Relaxed structures: Ni

Superlattices of Ni and Cu were built with (0001) interfaces. Each has n planes of Ni and then n of Cu, and n was varied. Each stands free: its atoms and lattice relaxed, so the two kinds of layer share one in-plane lattice. The two pure crystals are given unstrained, in the same structure.

Ni (P63/mmc), spin-polarized, relaxed in SOGGA (VASP):
{"group": "P6_3/mmc", "cell": {"a": 2.441, "c": 4.003}, "sites": [["Ni", "2c", "1/3", "2/3", 0.25]]}

CuNi (P-6m2), 1 + 1 superlattice, relaxed in PBEsol (VASP):
{"group": "P-6m2", "cell": {"a": 2.467, "c": 4.097}, "sites": [["Cu", "1a", 0, 0, 0], ["Ni", "1d", "1/3", "2/3", 0.5]]}

CuNi (P-6m2), 1 + 1 superlattice, relaxed in LDA (GPAW):
{"group": "P-6m2", "cell": {"a": 2.438, "c": 4.053}, "sites": [["Cu", "1a", 0, 0, 0], ["Ni", "1d", "1/3", "2/3", 0.5]]}

CuNi (P-6m2), 1 + 1 superlattice, relaxed in SOGGA (VASP):
{"group": "P-6m2", "cell": {"a": 2.46, "c": 4.082}, "sites": [["Cu", "1a", 0, 0, 0], ["Ni", "1d", "1/3", "2/3", 0.5]]}

CuNi (P-3m1), 2 + 2 superlattice, spin-polarized, relaxed in PBEsol (VASP):
{"group": "P-3m1", "cell": {"a": 2.474, "c": 8.179}, "sites": [["Cu", "2d", "1/3", "2/3", 0.8719], ["Ni", "2d", "1/3", "2/3", 0.3788]]}

CuNi (P-3m1), 2 + 2 superlattice, spin-polarized, relaxed in SOGGA (VASP):
{"group": "P-3m1", "cell": {"a": 2.466, "c": 8.149}, "sites": [["Cu", "2d", "1/3", "2/3", 0.8721], ["Ni", "2d", "1/3", "2/3", 0.3787]]}

CuNi (P-6m2), 3 + 3 superlattice, spin-polarized, relaxed in PBEsol (VASP):
{"group": "P-6m2", "cell": {"a": 2.478, "c": 12.249}, "sites": [["Cu", "1c", "1/3", "2/3", 0], ["Cu", "2g", 0, 0, 0.1705], ["Ni", "1b", 0, 0, 0.5], ["Ni", "2h", "1/3", "2/3", 0.338]]}

CuNi (P-6m2), 3 + 3 superlattice, spin-polarized, relaxed in SOGGA (VASP):
{"group": "P-6m2", "cell": {"a": 2.47, "c": 12.206}, "sites": [["Cu", "1c", "1/3", "2/3", 0], ["Cu", "2g", 0, 0, 0.1703], ["Ni", "1b", 0, 0, 0.5], ["Ni", "2h", "1/3", "2/3", 0.3379]]}

CuNi (P-3m1), 4 + 4 superlattice, spin-polarized, relaxed in PBEsol (VASP):
{"group": "P-3m1", "cell": {"a": 2.478, "c": 16.333}, "sites": [["Cu", "2d", "1/3", "2/3", 0.064], ["Cu", "2d", "1/3", "2/3", 0.8079], ["Ni", "2d", "1/3", "2/3", 0.3175], ["Ni", "2d", "1/3", "2/3", 0.5608]]}

CuNi (P-3m1), 4 + 4 superlattice, spin-polarized, relaxed in SOGGA (VASP):
{"group": "P-3m1", "cell": {"a": 2.47, "c": 16.275}, "sites": [["Cu", "2d", "1/3", "2/3", 0.0639], ["Cu", "2d", "1/3", "2/3", 0.8081], ["Ni", "2d", "1/3", "2/3", 0.3174], ["Ni", "2d", "1/3", "2/3", 0.5609]]}

Cu (P63/mmc), relaxed in SOGGA (VASP):
{"group": "P6_3/mmc", "cell": {"a": 2.506, "c": 4.131}, "sites": [["Cu", "2c", "1/3", "2/3", 0.25]]}
